Relaxed structures from a DFT study of 3C-SiC (F-43m) with Sn on 3.7% of the C sites (1.8×10²¹ cm⁻³); periodic array of neutral dopants, at the undoped r2SCAN lattice

They can include metastable forms, forms that only their symmetry keeps from distorting, and reference structures, such as a clean host or a free molecule. Many lattices were held, and may come from another functional.

A doped cell (SnSi27C26), relaxed in r2SCAN on the undoped crystal's lattice:
{"group": "F-43m", "cell": {"a": 13.07}, "sites": [["C", "16e", 0.0832, 0.0832, 0.0832], ["C", "16e", 0.0833, 0.0833, 0.4167], ["C", "24g", 0.0833, 0.25, 0.25], ["C", "48h", 0.0795, 0.0795, 0.7493], ["Si", "4b", 0, 0, 0.5], ["Si", "16e", 0.1507, 0.1507, 0.8493], ["Si", "16e", 0.1666, 0.1666, 0.1666], ["Si", "24f", 0, 0, 0.1674], ["Si", "48h", 0.0004, 0.1666, 0.3334], ["Sn", "4d", 0.25, 0.25, 0.75]]}
